Relaxed structures: Ti2CN

Biaxial strain was applied to Ti2CN in the (0001) plane. Positive strain is tensile. Indices refer to the conventional cell of the ordered crystal (R-3m). On the cubic axes of the simpler crystal in which C and N aren't told apart, (0001) is of the type {111}. The atoms and the rest of the lattice relaxed, so that the only stress is the imposed one.

Ti2CN (R-3m), +0.75% biaxial strain in the (0001) plane, relaxed in LDA (Quantum ESPRESSO):
{"group": "R-3m", "cell": {"a": 3.003, "c": 14.57}, "sites": [["C", "3a", 0, 0, 0], ["N", "3b", 0, 0, 0.5], ["Ti", "6c", 0, 0, 0.2503]]}

Ti2CN (R-3m), +1.5% biaxial strain in the (0001) plane, relaxed in LDA (Quantum ESPRESSO):
{"group": "R-3m", "cell": {"a": 3.025, "c": 14.506}, "sites": [["C", "3a", 0, 0, 0], ["N", "3b", 0, 0, 0.5], ["Ti", "6c", 0, 0, 0.2502]]}

Ti2CN (R-3m), +2.25% biaxial strain in the (0001) plane, relaxed in LDA (Quantum ESPRESSO):
{"group": "R-3m", "cell": {"a": 3.047, "c": 14.442}, "sites": [["C", "3a", 0, 0, 0], ["N", "3b", 0, 0, 0.5], ["Ti", "6c", 0, 0, 0.2502]]}

Ti2CN (R-3m), +2.25% biaxial strain in the (0001) plane, other dimensions held, relaxed in LDA (Quantum ESPRESSO):
{"group": "R-3m", "cell": {"a": 3.047, "c": 14.635}, "sites": [["C", "3a", 0, 0, 0], ["N", "3b", 0, 0, 0.5], ["Ti", "6c", 0, 0, 0.2503]]}
